Relaxed structures: Ba3Pd7Ag2

In Ba3Pd7Ag2, one Ag atom in 6 was replaced by Zn or In. All runs used one cell of 36 atoms, in which the atoms and the lattice relaxed.

Ba3Pd7Ag2 (C2/m), relaxed in r2SCAN:
{"group": "C2/m", "cell": {"a": 9.813, "b": 5.667, "c": 9.607, "beta": 109.91}, "sites": [["Ag", "4i", 0.167, 0.5, 0.0011], ["Ba", "2a", 0, 0, 0], ["Ba", "4i", 0.1387, 0, 0.4161], ["Pd", "2d", 0, 0.5, 0.5], ["Pd", "4i", 0.0829, 0.5, 0.2486], ["Pd", "8j", 0.1672, 0.25, 0.7515]]}

Ba3Pd7Ag2 (C2/m), relaxed in PBEsol:
{"group": "C2/m", "cell": {"a": 9.673, "b": 5.586, "c": 9.511, "beta": 109.82}, "sites": [["Ag", "4i", 0.1669, 0.5, 0.0007], ["Ba", "2a", 0, 0, 0], ["Ba", "4i", 0.1391, 0, 0.4172], ["Pd", "2d", 0, 0.5, 0.5], ["Pd", "4i", 0.0833, 0.5, 0.2492], ["Pd", "8j", 0.1671, 0.2497, 0.7508]]}

Ba3Pd7Ag2 (C2/m), relaxed in HSE06:
{"group": "C2/m", "cell": {"a": 9.846, "b": 5.685, "c": 9.64, "beta": 109.91}, "sites": [["Ag", "4i", 0.1669, 0.5, 0.001], ["Ba", "2a", 0, 0, 0], ["Ba", "4i", 0.1383, 0, 0.415], ["Pd", "2d", 0, 0.5, 0.5], ["Pd", "4i", 0.0833, 0.5, 0.2495], ["Pd", "8j", 0.167, 0.2498, 0.7506]]}

Zn substituting for Ag in Ba3Pd7Ag2 (C2/m), 1 in 6, relaxed in r2SCAN:
36
Lattice="0 -3.2802 8.9635 8.5138 4.9165 -0.0014 -8.5138 4.9165 -0.0014" pbc="T T T"
Ag -2.774 1.605 0.012
Ag 2.838 1.707 0
Ag 0.013 3.27 -0.001
Ag 5.663 3.27 -0.001
Ba 2.838 4.934 0.009
Ag -0.064 6.521 0.01
Pd -4.285 2.471 2.092
Pd -5.676 4.883 2.088
Pd 1.447 7.388 2.09
Pd 1.425 2.45 2.253
Pd 4.251 2.45 2.253
Pd -1.421 2.464 2.256
Pd 0.013 4.921 2.251
Pd 5.663 4.921 2.251
Pd -1.417 7.381 2.254
Ba 0.014 -0.008 3.715
Ba -2.852 4.909 3.714
Ba 2.838 4.929 3.744
Pd -5.676 3.25 4.437
Pd 0.027 3.292 4.509
Pd 5.649 3.292 4.509
Ba -2.824 1.639 5.231
Ba 2.838 1.638 5.24
Ba -0.014 6.555 5.229
Pd -1.418 -0.812 6.732
Pd 1.417 -0.832 6.71
Pd 0.013 1.632 6.733
Pd 5.663 1.632 6.733
Pd -4.255 4.084 6.708
Pd -1.42 4.105 6.73
Pd -5.676 1.624 6.819
Pd 1.434 4.108 6.844
Pd 4.242 4.108 6.844
Zn 2.838 4.922 8.935
Ba -2.842 1.625 8.956
Ba 0.004 6.542 8.955

Zn substituting for Ag in Ba3Pd7Ag2 (C2/m), 1 in 6, relaxed in PBEsol:
36
Lattice="0 -3.2335 8.8782 8.3939 4.8465 -0.0014 -8.3939 4.8465 -0.0014" pbc="T T T"
Ag -2.737 1.583 0.009
Ag 0.012 3.224 0.003
Ag 5.584 3.224 0.003
Ba 2.798 4.862 0.008
Ag -0.061 6.429 0.007
Pd -4.219 2.433 2.091
Pd -5.596 4.82 2.088
Pd 1.421 7.279 2.09
Pd -1.402 2.428 2.239
Pd 1.405 2.414 2.235
Pd 4.191 2.414 2.235
Pd 0.012 4.852 2.235
Pd 5.583 4.852 2.235
Pd -1.396 7.275 2.238
Ba 0.012 -0.007 3.689
Ba -2.81 4.839 3.687
Ba 2.798 4.859 3.716
Pd -5.596 3.204 4.397
Pd 0.026 3.244 4.465
Pd 5.57 3.244 4.465
Ba -2.787 1.615 5.172
Ba 2.798 1.614 5.18
Ba -0.011 6.462 5.171
Pd 1.395 -0.817 6.64
Pd -4.193 4.029 6.639
Pd -1.395 -0.801 6.662
Pd -5.596 1.604 6.739
Pd 0.011 1.607 6.662
Pd 5.585 1.607 6.662
Pd -1.402 4.046 6.66
Pd 1.411 4.048 6.763
Pd 4.185 4.048 6.763
Ag 2.798 -1.553 8.875
Zn -5.596 0.005 8.856
Ba -2.802 1.603 8.872
Ba 0.004 6.45 8.87

Zn substituting for Ag in Ba3Pd7Ag2 (C2/m), 1 in 6, relaxed in HSE06:
36
Lattice="0 -3.2906 8.9948 8.5392 4.9322 -0.0013 -8.5392 4.9322 -0.0013" pbc="T T T"
Ag -2.782 1.61 0.011
Ag 0.014 3.279 0.002
Ag 5.679 3.279 0.002
Ba 2.846 4.948 0.01
Ag -0.064 6.543 0.009
Pd -4.298 2.479 2.101
Pd -5.693 4.899 2.1
Pd 1.451 7.412 2.099
Pd -1.428 2.473 2.277
Pd 1.43 2.453 2.27
Pd 4.263 2.453 2.27
Pd 0.015 4.939 2.268
Pd 5.678 4.939 2.268
Pd -1.418 7.405 2.275
Ba 0.014 -0.008 3.72
Ba -2.86 4.925 3.718
Ba 2.846 4.944 3.741
Pd -5.693 3.254 4.45
Pd 0.033 3.306 4.526
Pd 5.66 3.306 4.526
Ba -2.827 1.645 5.26
Ba 2.846 1.643 5.271
Ba -0.019 6.577 5.259
Pd -1.421 -0.813 6.748
Pd 1.42 -0.835 6.723
Pd 0.014 1.636 6.75
Pd 5.678 1.636 6.75
Pd -4.266 4.097 6.722
Pd -1.425 4.119 6.747
Pd -5.693 1.63 6.832
Pd 1.438 4.123 6.861
Pd 4.255 4.123 6.861
Ag 2.846 -1.58 8.993
Zn -5.693 0.007 8.967
Ba -2.847 1.631 8.989
Ba 0 6.563 8.987

In substituting for Ag in Ba3Pd7Ag2 (C2/m), 1 in 6, relaxed in r2SCAN:
36
Lattice="0 -3.2896 8.9992 8.55 4.9351 0.0003 -8.55 4.9351 0.0003" pbc="T T T"
Ba -0.102 0.056 0.012
Ag -2.871 1.655 0.009
Ba -2.748 4.992 0.012
Ag -5.7 6.557 0.007
Ag 0.021 6.59 0.009
Pd -4.285 2.475 2.182
Pd -1.434 2.476 2.247
Pd 1.424 2.456 2.245
Pd 4.276 2.456 2.245
Pd -5.7 4.924 2.181
Pd 0.011 4.94 2.246
Pd 5.689 4.94 2.246
Pd -1.416 7.411 2.247
Pd 1.435 7.41 2.183
Ba -0.004 0.003 3.749
Ba -2.846 4.938 3.749
Ba 2.85 4.934 3.73
Pd -5.7 3.279 4.49
Pd 0.01 3.296 4.506
Pd 5.69 3.296 4.506
Ba -2.836 1.649 5.263
Ba 2.85 1.638 5.254
Ba -0.014 6.584 5.263
Pd -1.427 -0.816 6.768
Pd 1.422 -0.829 6.759
Pd 0.009 1.644 6.767
Pd 5.691 1.644 6.767
Pd -5.7 1.656 6.786
Pd -4.272 4.106 6.759
Pd -1.423 4.119 6.769
Pd 1.417 4.11 6.79
Pd 4.283 4.11 6.79
Ag 0.003 0 8.998
Ag 5.697 0 8.998
Ba 2.85 1.528 8.992
In 2.85 4.934 8.971

In substituting for Ag in Ba3Pd7Ag2 (C2/m), 1 in 6, relaxed in PBEsol:
36
Lattice="0 -3.2434 8.9068 8.4304 4.8662 0.0004 -8.4304 4.8662 0.0004" pbc="T T T"
Ba -0.098 0.054 0.01
Ag -2.83 1.632 0.006
Ag 0.003 3.244 0.001
Ag 5.617 3.244 0.001
Ba -2.712 4.921 0.01
Ag -5.62 6.467 0.003
Ag 0.02 6.498 0.006
Pd -4.22 2.437 2.179
Pd -1.414 2.44 2.229
Pd 1.405 2.422 2.228
Pd 4.215 2.422 2.228
Pd -5.62 4.862 2.178
Pd 0.01 4.872 2.229
Pd 5.611 4.872 2.229
Pd -1.396 7.306 2.23
Pd 1.41 7.303 2.18
Ba -0.005 0.003 3.717
Ba -2.805 4.87 3.718
Ba 2.81 4.863 3.701
Pd -5.62 3.234 4.445
Pd 0.008 3.249 4.459
Pd 5.612 3.249 4.459
Ba -2.797 1.627 5.199
Ba 2.81 1.615 5.192
Ba -0.013 6.493 5.199
Pd -1.405 -0.805 6.692
Pd 1.4 -0.815 6.683
Pd -5.62 1.633 6.702
Pd 0.007 1.619 6.69
Pd 5.613 1.619 6.69
Pd -4.21 4.051 6.684
Pd -1.406 4.061 6.692
Pd 1.397 4.053 6.706
Pd 4.223 4.053 6.706
Ba 2.81 1.511 8.901
In 2.81 4.866 8.886

In substituting for Ag in Ba3Pd7Ag2 (C2/m), 1 in 6, relaxed in HSE06:
36
Lattice="0 -3.299 9.0285 8.5776 4.9496 0.0004 -8.5776 4.9496 0.0004" pbc="T T T"
Ba -0.107 0.057 0.016
Ag -2.876 1.658 0.007
Ag 0.005 3.298 0.001
Ag 5.714 3.298 0.001
Ba -2.752 5.007 0.016
Ag -5.718 6.579 0.003
Ag 0.017 6.608 0.008
Pd -4.301 2.485 2.182
Pd -5.718 4.934 2.183
Pd 1.442 7.435 2.182
Pd -1.441 2.484 2.266
Pd 1.43 2.46 2.261
Pd 4.288 2.46 2.261
Pd 0.012 4.958 2.263
Pd 5.706 4.958 2.263
Pd -1.418 7.434 2.266
Ba 2.859 4.951 3.724
Ba -0.005 0.003 3.753
Ba -2.854 4.953 3.753
Pd -5.718 3.284 4.501
Pd 0.015 3.308 4.524
Pd 5.704 3.308 4.524
Ba 2.859 1.644 5.278
Ba -2.84 1.654 5.295
Ba -0.019 6.603 5.295
Pd -1.431 -0.817 6.784
Pd 1.425 -0.832 6.77
Pd 0.012 1.648 6.782
Pd 5.706 1.648 6.782
Pd -5.718 1.655 6.808
Pd -4.284 4.117 6.771
Pd -1.428 4.133 6.784
Pd 1.427 4.125 6.816
Pd 4.291 4.125 6.816
Ba 2.859 1.529 9.014
In 2.859 4.95 9.002
